Tetragonal Pt2Ni2AgIrAl6 from first principles

This crystal was built from PtNiCuAl3 (P4mm; itself made from NiAl by substitution) by replacing Cu by Ag, then replacing 50% of the Ag by Ir in an ordered pattern.

Structure relaxed by r2SCAN in our DFT code. Relaxed separately: the hybrid HSE06 (our DFT code) and PBEsol (our DFT code).

Computing times, on virtual CPUs of a shared AMD EPYC server
Method | k-points | One run
r2SCAN (our DFT code) | 7×7×7 | 97 s on 1 CPU
PBEsol (our DFT code) | 7×7×7 | 64 s on 1 CPU
v2-sregTM (VASP) | 7×7×7 | not given
LAK (VASP) | 7×7×7 | not given
HSE06 (our DFT code) | 7×7×7 | 81 s on 8 CPUs
HISS+SOC (our DFT code) | 7×7×7 | 7.2 min on 16 CPUs
One run is the wall time to compute the 12-atom cell from scratch, at fixed geometry with those k-points, plus any analysis of its bands, orbitals and charges, which differs between methods.

The properties listed below are for a state with no moment on Ni. HSE06 tends to make a metal's bands too wide and its moments too large, so a GGA is often nearer to measurement. The density of states is a broadened average over interpolated bands, and can be 20% or more from the value at the Fermi level itself. The k-mesh alone can make changes of about 3% in the density of states, so its trend here is hardly resolved.

The crystal is tetragonal (I4mm). Its primitive cell in fractional coordinates:
a, b, c = 4.262, 4.262, 9.476 Å; α, β, γ = 103°, 103°, 90°
Al 0.4077 0.9077 0.8154
Al 0.9077 0.4077 0.8154
Al 0.2577 0.7577 0.5153
Al 0.7577 0.2577 0.5153
Al 0.0843 0.5843 0.1686
Al 0.5843 0.0843 0.1686
Ni 0.3291 0.3291 0.6582
Ni 0.8363 0.8363 0.6726
Ir 0.9996 0.9996 0.9993
Ag 0.494 0.494 0.9881
Pt 0.1683 0.1683 0.3366
Pt 0.6733 0.6733 0.3465

Property | Method and value
Formation energy (eV/atom) | r2SCAN gives −0.709, HSE06 gives −0.781, PBEsol gives −0.686
Volume per atom (Å³) | r2SCAN gives 13.60, HSE06 gives 13.61, PBEsol gives 13.53
Bulk modulus (GPa) | HSE06 gives 179, PBEsol gives 182
Density of states within 0.4 eV of E_F (states/eV per atom) | r2SCAN gives 0.32, HSE06 gives 0.24, PBEsol gives 0.34

It has no band gap in r2SCAN. It has none in HSE06 or HISS+SOC either.

At 0 K, r2SCAN finds no imaginary vibration at the zone centre.